Relaxed structures: NaLiAl2O4

One point defect at a time was put into NaLiAl2O4: Na-on-Li antisite; O vacancy (6-fold site). The perfect cell has 32 atoms. Its lattice was held, and the atoms relaxed.

A neutral Na-on-Li antisite in NaLiAl2O4 (C2/m), 32-atom cell, relaxed in PBEsol (VASP):
{"group": "P-1", "cell": {"a": 6.66, "b": 6.686, "c": 7.531, "alpha": 75.8, "beta": 66.08, "gamma": 68.71}, "sites": [["Al", "2i", 0.0604, 0.9356, 0.3136], ["Al", "2i", 0.185, 0.8127, 0.9384], ["Al", "2i", 0.3124, 0.686, 0.5623], ["Al", "2i", 0.435, 0.5613, 0.1902], ["Li", "1g", 0, 0.5, 0.5], ["Li", "2i", 0.2463, 0.2574, 0.7436], ["Na", "1d", 0.5, 0, 0], ["Na", "2i", 0.1252, 0.3752, 0.1243], ["Na", "2i", 0.3761, 0.1233, 0.3753], ["O", "2i", 0.0018, 0.196, 0.4228], ["O", "2i", 0.1124, 0.6792, 0.2106], ["O", "2i", 0.129, 0.0701, 0.0431], ["O", "2i", 0.2506, 0.9459, 0.6741], ["O", "2i", 0.251, 0.5518, 0.8243], ["O", "2i", 0.3635, 0.4282, 0.4609], ["O", "2i", 0.381, 0.8147, 0.2969], ["O", "2i", 0.4972, 0.6928, 0.9241]]}

A neutral O vacancy (6-fold site) in NaLiAl2O4 (C2/m), 32-atom cell, relaxed in PBEsol (VASP):
31
Lattice="-5.1146 -4.2657 -0.0549 -4.2943 1.4219 -4.9229 0.8203 -5.6877 -4.868" pbc="T T T"
Na -3.462 -4.263 -9.727
O -5.139 -5.692 -9.221
Al -6.234 -7.121 -8.591
O -7.405 -5.68 -7.932
Li -3.929 -5.762 -7.32
Li -3.94 -2.765 -7.316
O -5.467 -7.099 -6.836
O -5.486 -4.262 -6.845
Al -6.647 -5.683 -6.18
Al -1.535 -4.267 -6.16
Al -6.645 -2.845 -6.181
O -7.751 -4.259 -5.558
O -2.64 -5.694 -5.513
O -2.642 -2.838 -5.514
Na -4.295 -7.124 -4.911
Na -4.287 -4.271 -4.94
Na -4.29 -1.406 -4.914
O -5.954 -5.686 -4.357
O -5.933 -2.844 -4.36
O -0.851 -4.263 -4.311
Al -1.945 -5.685 -3.68
Al -7.045 -4.257 -3.72
Al -1.946 -2.844 -3.682
O -3.11 -4.263 -3.018
O -3.101 -1.429 -3.008
Li -4.692 -5.665 -2.48
Li -4.681 -2.874 -2.476
O -6.28 -4.275 -1.961
O -1.181 -2.849 -1.92
Al -2.343 -1.424 -1.255
O -3.454 -2.849 -0.639
